Relaxed structures: Ta2Nb2MoP5

In Ta2Nb2MoP5, one Ta atom in 6 was replaced by Hf, Pb or Bi. All runs used one cell of 30 atoms, in which the atoms and the lattice relaxed.

Ta2Nb2MoP5 (P-6m2), relaxed in r2SCAN+SOC:
{"group": "P-6m2", "cell": {"a": 3.307, "c": 16.456}, "sites": [["Mo", "1c", "1/3", "2/3", 0], ["Nb", "2h", "1/3", "2/3", 0.3985], ["P", "1b", 0, 0, 0.5], ["P", "2g", 0, 0, 0.0956], ["P", "2g", 0, 0, 0.2968], ["Ta", "2h", "1/3", "2/3", 0.196]]}

Hf substituting for Ta in Ta2Nb2MoP5 (P-6m2), 1 in 6, relaxed in r2SCAN:
{"group": "P31m", "cell": {"a": 5.743, "c": 16.514}, "sites": [["Hf", "1a", 0, 0, 0.8027], ["Mo", "1a", 0, 0, 0.0012], ["Mo", "2b", "1/3", "2/3", 0.0016], ["Nb", "1a", 0, 0, 0.398], ["Nb", "1a", 0, 0, 0.6006], ["Nb", "2b", "1/3", "2/3", 0.3981], ["Nb", "2b", "1/3", "2/3", 0.5996], ["P", "3c", 0, 0.6618, 0.7006], ["P", "3c", 0, 0.663, 0.9074], ["P", "3c", 0, 0.6666, 0.2968], ["P", "3c", 0, 0.6668, 0.0971], ["P", "3c", 0, 0.6672, 0.4988], ["Ta", "1a", 0, 0, 0.1966], ["Ta", "2b", "1/3", "2/3", 0.1967], ["Ta", "2b", "1/3", "2/3", 0.8035]]}

Hf substituting for Ta in Ta2Nb2MoP5 (P-6m2), 1 in 6, relaxed in PBEsol:
{"group": "P31m", "cell": {"a": 5.677, "c": 16.503}, "sites": [["Hf", "1a", 0, 0, 0.8027], ["Mo", "1a", 0, 0, 0.0012], ["Mo", "2b", "1/3", "2/3", 0.0016], ["Nb", "1a", 0, 0, 0.3981], ["Nb", "1a", 0, 0, 0.6006], ["Nb", "2b", "1/3", "2/3", 0.3983], ["Nb", "2b", "1/3", "2/3", 0.5994], ["P", "3c", 0, 0.6619, 0.7003], ["P", "3c", 0, 0.6633, 0.9071], ["P", "3c", 0, 0.6665, 0.2972], ["P", "3c", 0, 0.6669, 0.0969], ["P", "3c", 0, 0.6674, 0.4989], ["Ta", "1a", 0, 0, 0.1968], ["Ta", "2b", "1/3", "2/3", 0.1968], ["Ta", "2b", "1/3", "2/3", 0.8034]]}

Hf substituting for Ta in Ta2Nb2MoP5 (P-6m2), 1 in 6, relaxed in r2SCAN+SOC:
{"group": "P31m", "cell": {"a": 5.742, "c": 16.512}, "sites": [["Hf", "1a", 0, 0, 0.8027], ["Mo", "1a", 0, 0, 0.0012], ["Mo", "2b", "1/3", "2/3", 0.0016], ["Nb", "1a", 0, 0, 0.398], ["Nb", "1a", 0, 0, 0.6007], ["Nb", "2b", "1/3", "2/3", 0.3981], ["Nb", "2b", "1/3", "2/3", 0.5996], ["P", "3c", 0, 0.6619, 0.7007], ["P", "3c", 0, 0.6631, 0.9073], ["P", "3c", 0, 0.6666, 0.2968], ["P", "3c", 0, 0.6668, 0.0971], ["P", "3c", 0, 0.6672, 0.4988], ["Ta", "1a", 0, 0, 0.1966], ["Ta", "2b", "1/3", "2/3", 0.1966], ["Ta", "2b", "1/3", "2/3", 0.8035]]}

Pb substituting for Ta in Ta2Nb2MoP5 (P-6m2), 1 in 6, relaxed in r2SCAN:
{"group": "P31m", "cell": {"a": 5.771, "c": 16.661}, "sites": [["Mo", "1a", 0, 0, 0.0056], ["Mo", "2b", "1/3", "2/3", 0.005], ["Nb", "1a", 0, 0, 0.3974], ["Nb", "1a", 0, 0, 0.5979], ["Nb", "2b", "1/3", "2/3", 0.3975], ["Nb", "2b", "1/3", "2/3", 0.5965], ["P", "3c", 0, 0.6445, 0.6939], ["P", "3c", 0, 0.6576, 0.9135], ["P", "3c", 0, 0.6659, 0.1], ["P", "3c", 0, 0.6668, 0.297], ["P", "3c", 0, 0.6679, 0.4962], ["Pb", "1a", 0, 0, 0.7954], ["Ta", "1a", 0, 0, 0.198], ["Ta", "2b", "1/3", "2/3", 0.1982], ["Ta", "2b", "1/3", "2/3", 0.8047]]}

Pb substituting for Ta in Ta2Nb2MoP5 (P-6m2), 1 in 6, relaxed in PBEsol:
{"group": "P31m", "cell": {"a": 5.702, "c": 16.652}, "sites": [["Mo", "1a", 0, 0, 0.0056], ["Mo", "2b", "1/3", "2/3", 0.0052], ["Nb", "1a", 0, 0, 0.3974], ["Nb", "1a", 0, 0, 0.5981], ["Nb", "2b", "1/3", "2/3", 0.3975], ["Nb", "2b", "1/3", "2/3", 0.596], ["P", "3c", 0, 0.6435, 0.6938], ["P", "3c", 0, 0.6583, 0.9131], ["P", "3c", 0, 0.6659, 0.0999], ["P", "3c", 0, 0.6667, 0.2975], ["P", "3c", 0, 0.6683, 0.4964], ["Pb", "1a", 0, 0, 0.7951], ["Ta", "1a", 0, 0, 0.1982], ["Ta", "2b", "1/3", "2/3", 0.1984], ["Ta", "2b", "1/3", "2/3", 0.8047]]}

Pb substituting for Ta in Ta2Nb2MoP5 (P-6m2), 1 in 6, relaxed in r2SCAN+SOC:
{"group": "P31m", "cell": {"a": 5.77, "c": 16.655}, "sites": [["Mo", "1a", 0, 0, 0.0057], ["Mo", "2b", "1/3", "2/3", 0.005], ["Nb", "1a", 0, 0, 0.3974], ["Nb", "1a", 0, 0, 0.598], ["Nb", "2b", "1/3", "2/3", 0.3975], ["Nb", "2b", "1/3", "2/3", 0.5965], ["P", "3c", 0, 0.6439, 0.694], ["P", "3c", 0, 0.6581, 0.9134], ["P", "3c", 0, 0.6658, 0.1], ["P", "3c", 0, 0.6667, 0.297], ["P", "3c", 0, 0.668, 0.4963], ["Pb", "1a", 0, 0, 0.7945], ["Ta", "1a", 0, 0, 0.198], ["Ta", "2b", "1/3", "2/3", 0.1982], ["Ta", "2b", "1/3", "2/3", 0.8048]]}

Bi substituting for Ta in Ta2Nb2MoP5 (P-6m2), 1 in 6, relaxed in r2SCAN:
{"group": "P31m", "cell": {"a": 5.784, "c": 16.652}, "sites": [["Bi", "1a", 0, 0, 0.7948], ["Mo", "1a", 0, 0, 0.005], ["Mo", "2b", "1/3", "2/3", 0.0055], ["Nb", "1a", 0, 0, 0.3972], ["Nb", "1a", 0, 0, 0.5985], ["Nb", "2b", "1/3", "2/3", 0.3973], ["Nb", "2b", "1/3", "2/3", 0.5958], ["P", "3c", 0, 0.6408, 0.6941], ["P", "3c", 0, 0.6551, 0.9138], ["P", "3c", 0, 0.6666, 0.297], ["P", "3c", 0, 0.6666, 0.1002], ["P", "3c", 0, 0.6687, 0.4961], ["Ta", "1a", 0, 0, 0.1982], ["Ta", "2b", "1/3", "2/3", 0.1982], ["Ta", "2b", "1/3", "2/3", 0.8046]]}

Bi substituting for Ta in Ta2Nb2MoP5 (P-6m2), 1 in 6, relaxed in PBEsol:
{"group": "P31m", "cell": {"a": 5.715, "c": 16.643}, "sites": [["Bi", "1a", 0, 0, 0.7945], ["Mo", "1a", 0, 0, 0.0049], ["Mo", "2b", "1/3", "2/3", 0.0057], ["Nb", "1a", 0, 0, 0.3972], ["Nb", "1a", 0, 0, 0.5988], ["Nb", "2b", "1/3", "2/3", 0.3975], ["Nb", "2b", "1/3", "2/3", 0.5953], ["P", "3c", 0, 0.6394, 0.694], ["P", "3c", 0, 0.6558, 0.9133], ["P", "3c", 0, 0.6665, 0.2975], ["P", "3c", 0, 0.6667, 0.1], ["P", "3c", 0, 0.6692, 0.4962], ["Ta", "1a", 0, 0, 0.1984], ["Ta", "2b", "1/3", "2/3", 0.1984], ["Ta", "2b", "1/3", "2/3", 0.8048]]}

Bi substituting for Ta in Ta2Nb2MoP5 (P-6m2), 1 in 6, relaxed in r2SCAN+SOC:
{"group": "P31m", "cell": {"a": 5.785, "c": 16.648}, "sites": [["Bi", "1a", 0, 0, 0.7939], ["Mo", "1a", 0, 0, 0.0051], ["Mo", "2b", "1/3", "2/3", 0.0056], ["Nb", "1a", 0, 0, 0.3971], ["Nb", "1a", 0, 0, 0.5986], ["Nb", "2b", "1/3", "2/3", 0.3973], ["Nb", "2b", "1/3", "2/3", 0.5958], ["P", "3c", 0, 0.6398, 0.694], ["P", "3c", 0, 0.6555, 0.9138], ["P", "3c", 0, 0.6666, 0.1002], ["P", "3c", 0, 0.6666, 0.297], ["P", "3c", 0, 0.6687, 0.4961], ["Ta", "1a", 0, 0, 0.1983], ["Ta", "2b", "1/3", "2/3", 0.1983], ["Ta", "2b", "1/3", "2/3", 0.8048]]}
